Trigonal In2AgSn from first principles

This crystal was modelled from In2CuSn (P-3m1; itself made from In by substitution) by replacing Cu by Ag.

We optimised the atoms and lattice with plane-wave PBE in VASP, keeping the symmetry. For comparison we relaxed it with the machine-learned potential SevenNet-0.

Computing times, on virtual CPUs of a shared server
Method | k-points | One run
PBE (VASP) | 12×12×4 | 3.2 min on 1 CPU
SevenNet-0 | n/a | under 1 s on 1 CPU
One run is the wall time to compute the 4-atom cell from scratch, at fixed geometry with those k-points, plus any analysis of its bands, orbitals and charges, which differs between methods.

A machine-learned potential finds that this structure, once disturbed, distorts and gains at least 18 meV per atom. The density of states is a broadened average over interpolated bands, and can be 20% or more from the value at the Fermi level itself. In a related crystal, the mean Fermi velocity still moved on a denser k-mesh. The Fermi velocity is from interpolated bands, which at times puts it 10 to 20% too low.

The crystal is trigonal (P-3m1). Its primitive cell in POSCAR format:
In2AgSn
1.0
3.3483 0 0
-1.6741 2.8997 0
0 0 10.2408
Ag In Sn
1 2 1
Direct
0 0 0.5
0.3333 0.6667 0.2738
0.6667 0.3333 0.7262
0 0 0

At 0 K, SevenNet-0 finds almost no stiffness against one strain. In PBE it is unstable against its elements.

Property | Method and value
Formation energy (eV/atom) | PBE gives 0.052, SevenNet-0 gives 0.017
Volume per atom (Å³) | PBE gives 24.86, SevenNet-0 gives 25.26
Density of states at E_F (states/eV per atom) | PBE gives 0.43
Mean Fermi velocity (10⁵ m/s) | PBE gives 9.5

It has no band gap in PBE.